Relaxed structures: InAlPAs

In InAlPAs, every In atom was replaced by Sb or Tl. Each began in the structure of InAlPAs, and the atoms and the lattice relaxed within its symmetry.

InAlPAs (P3m1), relaxed in LDA (GPAW):
{"group": "P3m1", "cell": {"a": 4.028, "c": 6.663}, "sites": [["Al", "1b", "1/3", "2/3", 0.0081], ["As", "1b", "1/3", "2/3", 0.6427], ["In", "1a", 0, 0, 0.489], ["P", "1a", 0, 0, 0.1102]]}

InAlPAs (P3m1), relaxed in PBE+D3 (CP2K):
{"group": "P3m1", "cell": {"a": 4.087, "c": 6.787}, "sites": [["Al", "1b", "1/3", "2/3", 0.0075], ["As", "1b", "1/3", "2/3", 0.6445], ["In", "1a", 0, 0, 0.4886], ["P", "1a", 0, 0, 0.1093]]}

SbAlPAs (P3m1), unstable to distortion according to a learned potential, relaxed in PBEsol (VASP):
{"group": "P3m1", "cell": {"a": 3.881, "c": 8.201}, "sites": [["Al", "1b", "1/3", "2/3", 0.9997], ["As", "1b", "1/3", "2/3", 0.6802], ["P", "1a", 0, 0, 0.0716], ["Sb", "1a", 0, 0, 0.4985]]}

SbAlPAs (P3m1), unstable to distortion according to a learned potential, relaxed in LDA (GPAW):
{"group": "P3m1", "cell": {"a": 3.853, "c": 8.05}, "sites": [["Al", "1b", "1/3", "2/3", 0.0004], ["As", "1b", "1/3", "2/3", 0.679], ["P", "1a", 0, 0, 0.0743], ["Sb", "1a", 0, 0, 0.4963]]}

SbAlPAs (P3m1), unstable to distortion according to a learned potential, relaxed in r2SCAN (VASP):
{"group": "P3m1", "cell": {"a": 3.888, "c": 8.611}, "sites": [["Al", "1b", "1/3", "2/3", 0.9959], ["As", "1b", "1/3", "2/3", 0.685], ["P", "1a", 0, 0, 0.0559], ["Sb", "1a", 0, 0, 0.5132]]}

SbAlPAs (P3m1), unstable to distortion according to a learned potential, relaxed in PBE+D3 (CP2K):
{"group": "P3m1", "cell": {"a": 3.912, "c": 8.225}, "sites": [["Al", "1b", "1/3", "2/3", 0.0008], ["As", "1b", "1/3", "2/3", 0.6802], ["P", "1a", 0, 0, 0.0712], ["Sb", "1a", 0, 0, 0.4979]]}

TlAlPAs (P3m1), relaxed in PBEsol (VASP):
{"group": "P3m1", "cell": {"a": 4.101, "c": 6.819}, "sites": [["Al", "1b", "1/3", "2/3", 0.0093], ["As", "1b", "1/3", "2/3", 0.6489], ["P", "1a", 0, 0, 0.1056], ["Tl", "1a", 0, 0, 0.4862]]}

TlAlPAs (P3m1), relaxed in LDA (GPAW):
{"group": "P3m1", "cell": {"a": 4.064, "c": 6.749}, "sites": [["Al", "1b", "1/3", "2/3", 0.0092], ["As", "1b", "1/3", "2/3", 0.6481], ["P", "1a", 0, 0, 0.1063], ["Tl", "1a", 0, 0, 0.4865]]}

TlAlPAs (P3m1), relaxed in PBE+D3 (CP2K):
{"group": "P3m1", "cell": {"a": 4.125, "c": 6.894}, "sites": [["Al", "1b", "1/3", "2/3", 0.0085], ["As", "1b", "1/3", "2/3", 0.6508], ["P", "1a", 0, 0, 0.1051], ["Tl", "1a", 0, 0, 0.4856]]}

TlAlPAs (P3m1), held on the lattice of InAlPAs, relaxed in PBEsol (VASP):
{"group": "P3m1", "cell": {"a": 4.065, "c": 6.728}, "sites": [["Al", "1b", "1/3", "2/3", 0.0105], ["As", "1b", "1/3", "2/3", 0.6493], ["P", "1a", 0, 0, 0.1045], ["Tl", "1a", 0, 0, 0.4856]]}

TlAlPAs (P3m1), held on the lattice of InAlPAs, relaxed in LDA (GPAW):
{"group": "P3m1", "cell": {"a": 4.028, "c": 6.663}, "sites": [["Al", "1b", "1/3", "2/3", 0.0104], ["As", "1b", "1/3", "2/3", 0.6486], ["P", "1a", 0, 0, 0.1052], ["Tl", "1a", 0, 0, 0.4859]]}

TlAlPAs (P3m1), held on the lattice of InAlPAs, relaxed in r2SCAN (VASP):
{"group": "P3m1", "cell": {"a": 4.069, "c": 6.748}, "sites": [["Al", "1b", "1/3", "2/3", 0.0094], ["As", "1b", "1/3", "2/3", 0.6501], ["P", "1a", 0, 0, 0.1045], ["Tl", "1a", 0, 0, 0.486]]}

TlAlPAs (P3m1), held on the lattice of InAlPAs, relaxed in PBE+D3 (CP2K):
{"group": "P3m1", "cell": {"a": 4.087, "c": 6.788}, "sites": [["Al", "1b", "1/3", "2/3", 0.0099], ["As", "1b", "1/3", "2/3", 0.651], ["P", "1a", 0, 0, 0.104], ["Tl", "1a", 0, 0, 0.485]]}
